Relaxed structures: Nb2RuAl3

The outermost plane of Al on both faces of a (10-10) film of Nb2RuAl3 was replaced by Si, Ti or Ge. The film has 36 atoms in its cell. They relaxed, at the in-plane lattice that an earlier step gave it.

A (10-10) film of Nb2RuAl3, about 13 Å thick (on the ordered crystal's own axes), relaxed in PBEsol:
36
Lattice="5.1621 0 0 0 7.929 0 0 0 24.9639" pbc="T T F"
Al 2.581 1.982 6.391
Nb 0 0.56 6.88
Nb 0 3.405 6.88
Al 1.243 5.947 7.126
Al 3.919 5.947 7.126
Ru 2.581 3.977 7.89
Ru 2.581 7.917 7.89
Al 1.307 1.982 8.844
Al 3.855 1.982 8.844
Nb 0 4.487 9.522
Al 2.581 5.947 9.454
Nb 0 7.407 9.522
Nb 2.581 0.543 10.977
Al 0 1.982 11.005
Nb 2.581 3.421 10.977
Al 1.315 5.947 11.701
Al 3.847 5.947 11.701
Ru 0 0 12.482
Ru 0 3.965 12.482
Al 1.315 1.982 13.262
Al 3.847 1.982 13.262
Nb 2.581 4.508 13.987
Al 0 5.947 13.959
Nb 2.581 7.386 13.987
Nb 0 0.522 15.442
Nb 0 3.442 15.442
Al 2.581 1.982 15.51
Al 1.307 5.947 16.12
Al 3.855 5.947 16.12
Ru 2.581 0.012 17.073
Ru 2.581 3.952 17.073
Al 1.243 1.982 17.838
Al 3.919 1.982 17.838
Nb 0 4.524 18.084
Nb 0 7.369 18.084
Al 2.581 5.947 18.573

A (10-10) film of Nb2RuAl3, about 13 Å thick (on the ordered crystal's own axes), relaxed in r2SCAN:
36
Lattice="5.1621 0 0 0 7.929 0 0 0 24.9639" pbc="T T F"
Al 2.581 1.982 6.355
Nb 0 0.564 6.813
Nb 0 3.4 6.813
Al 1.244 5.947 7.108
Al 3.919 5.947 7.108
Ru 2.581 3.976 7.851
Ru 2.581 7.917 7.851
Al 1.304 1.982 8.813
Al 3.858 1.982 8.813
Al 2.581 5.947 9.435
Nb 0 4.486 9.504
Nb 0 7.408 9.504
Nb 2.581 0.541 10.963
Al 0 1.982 10.994
Nb 2.581 3.423 10.963
Al 1.312 5.947 11.698
Al 3.85 5.947 11.698
Ru 0 0 12.482
Ru 0 3.965 12.482
Al 1.312 1.982 13.266
Al 3.85 1.982 13.266
Nb 2.581 4.506 14.001
Al 0 5.947 13.97
Nb 2.581 7.388 14.001
Nb 0 0.521 15.46
Al 2.581 1.982 15.529
Nb 0 3.443 15.46
Al 1.304 5.947 16.151
Al 3.858 5.947 16.151
Ru 2.581 0.012 17.113
Ru 2.581 3.953 17.113
Al 1.244 1.982 17.856
Al 3.919 1.982 17.856
Nb 0 4.529 18.151
Nb 0 7.365 18.151
Al 2.581 5.947 18.609

A (10-10) film of Nb2RuAl3, about 13 Å thick (on the ordered crystal's own axes), with Si for the outermost Al, relaxed in PBEsol:
36
Lattice="5.1621 0 0 0 7.929 0 0 0 25.1845" pbc="T T F"
Si 2.581 1.982 6.682
Nb 0 0.599 6.959
Nb 0 3.366 6.959
Al 1.237 5.947 7.252
Al 3.925 5.947 7.252
Ru 2.581 0.004 7.991
Ru 2.581 3.961 7.991
Al 1.303 1.982 8.969
Al 3.859 1.982 8.969
Nb 0 4.493 9.631
Al 2.581 5.947 9.572
Nb 0 7.401 9.631
Nb 2.581 0.546 11.084
Al 0 1.982 11.122
Nb 2.581 3.418 11.084
Al 1.316 5.947 11.813
Al 3.846 5.947 11.813
Ru 0 0 12.592
Ru 0 3.965 12.592
Al 1.316 1.982 13.371
Al 3.846 1.982 13.371
Nb 2.581 4.511 14.101
Al 0 5.947 14.062
Nb 2.581 7.383 14.101
Nb 0 0.528 15.554
Al 2.581 1.982 15.613
Nb 0 3.436 15.554
Al 1.303 5.947 16.215
Al 3.859 5.947 16.215
Ru 2.581 3.968 17.194
Ru 2.581 7.925 17.194
Al 1.237 1.982 17.932
Al 3.925 1.982 17.932
Nb 0 4.563 18.225
Nb 0 7.33 18.225
Si 2.581 5.947 18.503

A (10-10) film of Nb2RuAl3, about 13 Å thick (on the ordered crystal's own axes), with Si for the outermost Al, relaxed in r2SCAN:
36
Lattice="5.1621 0 0 0 7.929 0 0 0 25.1845" pbc="T T F"
Si 2.581 1.982 6.642
Nb 0 0.601 6.895
Nb 0 3.363 6.895
Al 1.237 5.947 7.232
Al 3.925 5.947 7.232
Ru 2.581 0.003 7.951
Ru 2.581 3.961 7.951
Al 1.302 1.982 8.938
Al 3.86 1.982 8.938
Nb 0 4.49 9.613
Al 2.581 5.947 9.555
Nb 0 7.403 9.613
Nb 2.581 0.543 11.071
Al 0 1.982 11.11
Nb 2.581 3.421 11.071
Al 1.313 5.947 11.81
Al 3.849 5.947 11.81
Ru 0 0 12.592
Ru 0 3.965 12.592
Al 1.313 1.982 13.375
Al 3.849 1.982 13.375
Nb 2.581 4.508 14.114
Al 0 5.947 14.074
Nb 2.581 7.386 14.114
Nb 0 0.526 15.571
Al 2.581 1.982 15.63
Nb 0 3.439 15.571
Al 1.302 5.947 16.247
Al 3.86 5.947 16.247
Ru 2.581 3.968 17.234
Ru 2.581 7.926 17.234
Al 1.237 1.982 17.952
Al 3.925 1.982 17.952
Nb 0 4.566 18.289
Nb 0 7.328 18.289
Si 2.581 5.947 18.543

A (10-10) film of Nb2RuAl3, about 13 Å thick (on the ordered crystal's own axes), with Ti for the outermost Al, relaxed in PBEsol:
36
Lattice="5.1621 0 0 0 7.929 0 0 0 25.1845" pbc="T T F"
Ti 2.581 1.982 6.564
Nb 0 0.572 7.006
Nb 0 3.393 7.006
Al 1.245 5.947 7.178
Al 3.917 5.947 7.178
Ru 2.581 0.013 7.954
Ru 2.581 3.952 7.954
Al 1.309 1.982 8.969
Al 3.853 1.982 8.969
Nb 0 4.496 9.632
Al 2.581 5.947 9.555
Nb 0 7.398 9.632
Nb 2.581 0.555 11.097
Al 0 1.982 11.121
Nb 2.581 3.41 11.097
Al 1.318 5.947 11.807
Al 3.844 5.947 11.807
Ru 0 0 12.592
Ru 0 3.965 12.592
Al 1.318 1.982 13.377
Al 3.844 1.982 13.377
Nb 2.581 4.519 14.088
Al 0 5.947 14.064
Nb 2.581 7.374 14.088
Nb 0 0.531 15.552
Al 2.581 1.982 15.63
Nb 0 3.433 15.552
Al 1.309 5.947 16.216
Al 3.853 5.947 16.216
Ru 2.581 3.977 17.23
Ru 2.581 7.916 17.23
Al 1.245 1.982 18.006
Al 3.917 1.982 18.006
Nb 0 4.536 18.179
Nb 0 7.357 18.179
Ti 2.581 5.947 18.62

A (10-10) film of Nb2RuAl3, about 13 Å thick (on the ordered crystal's own axes), with Ti for the outermost Al, relaxed in r2SCAN:
36
Lattice="5.1621 0 0 0 7.929 0 0 0 25.1845" pbc="T T F"
Ti 2.581 1.982 6.512
Nb 0 0.571 6.941
Nb 0 3.393 6.941
Al 1.246 5.947 7.16
Al 3.916 5.947 7.16
Ru 2.581 0.015 7.915
Ru 2.581 3.949 7.915
Al 1.306 1.982 8.939
Al 3.856 1.982 8.939
Al 2.581 5.947 9.542
Nb 0 4.489 9.617
Nb 0 7.404 9.617
Nb 2.581 0.552 11.083
Al 0 1.982 11.11
Nb 2.581 3.413 11.083
Al 1.315 5.947 11.804
Al 3.848 5.947 11.804
Ru 0 0 12.592
Ru 0 3.965 12.592
Al 1.315 1.982 13.381
Al 3.848 1.982 13.381
Nb 2.581 4.516 14.101
Al 0 5.947 14.075
Nb 2.581 7.377 14.101
Nb 0 0.525 15.568
Al 2.581 1.982 15.643
Nb 0 3.44 15.568
Al 1.306 5.947 16.245
Al 3.856 5.947 16.245
Ru 2.581 3.98 17.27
Ru 2.581 7.914 17.27
Al 1.246 1.982 18.024
Al 3.916 1.982 18.024
Nb 0 4.536 18.243
Nb 0 7.358 18.243
Ti 2.581 5.947 18.672

A (10-10) film of Nb2RuAl3, about 13 Å thick (on the ordered crystal's own axes), with Ge for the outermost Al, relaxed in PBEsol:
36
Lattice="5.1621 0 0 0 7.929 0 0 0 25.1845" pbc="T T F"
Ge 2.581 1.982 6.523
Nb 0 0.571 6.97
Nb 0 3.393 6.97
Al 1.237 5.947 7.273
Al 3.925 5.947 7.273
Ru 2.581 3.968 8.004
Ru 2.581 7.926 8.004
Al 1.304 1.982 8.96
Al 3.858 1.982 8.96
Nb 0 4.489 9.637
Al 2.581 5.947 9.576
Nb 0 7.404 9.637
Nb 2.581 0.547 11.083
Al 0 1.982 11.118
Nb 2.581 3.418 11.083
Al 1.315 5.947 11.817
Al 3.847 5.947 11.817
Ru 0 0 12.592
Ru 0 3.965 12.592
Al 1.315 1.982 13.368
Al 3.847 1.982 13.368
Nb 2.581 4.511 14.102
Al 0 5.947 14.066
Nb 2.581 7.382 14.102
Nb 0 0.525 15.548
Nb 0 3.44 15.548
Al 2.581 1.982 15.608
Al 1.304 5.947 16.224
Al 3.858 5.947 16.224
Ru 2.581 0.003 17.181
Ru 2.581 3.961 17.181
Al 1.237 1.982 17.912
Al 3.925 1.982 17.912
Nb 0 4.536 18.215
Nb 0 7.358 18.215
Ge 2.581 5.947 18.662

A (10-10) film of Nb2RuAl3, about 13 Å thick (on the ordered crystal's own axes), with Ge for the outermost Al, relaxed in r2SCAN:
36
Lattice="5.1621 0 0 0 7.929 0 0 0 25.1845" pbc="T T F"
Ge 2.581 1.982 6.471
Nb 0 0.573 6.905
Nb 0 3.391 6.905
Al 1.238 5.947 7.255
Al 3.924 5.947 7.255
Ru 2.581 3.967 7.963
Ru 2.581 7.927 7.963
Al 1.302 1.982 8.93
Al 3.86 1.982 8.93
Nb 0 4.487 9.619
Al 2.581 5.947 9.557
Nb 0 7.406 9.619
Nb 2.581 0.543 11.07
Al 0 1.982 11.107
Nb 2.581 3.421 11.07
Al 1.312 5.947 11.812
Al 3.85 5.947 11.812
Ru 0 0 12.592
Ru 0 3.965 12.592
Al 1.312 1.982 13.372
Al 3.85 1.982 13.372
Nb 2.581 4.508 14.115
Al 0 5.947 14.077
Nb 2.581 7.386 14.115
Nb 0 0.523 15.566
Al 2.581 1.982 15.627
Nb 0 3.442 15.566
Al 1.302 5.947 16.254
Al 3.86 5.947 16.254
Ru 2.581 0.002 17.222
Ru 2.581 3.962 17.222
Al 1.238 1.982 17.93
Al 3.924 1.982 17.93
Nb 0 4.538 18.279
Nb 0 7.356 18.279
Ge 2.581 5.947 18.713
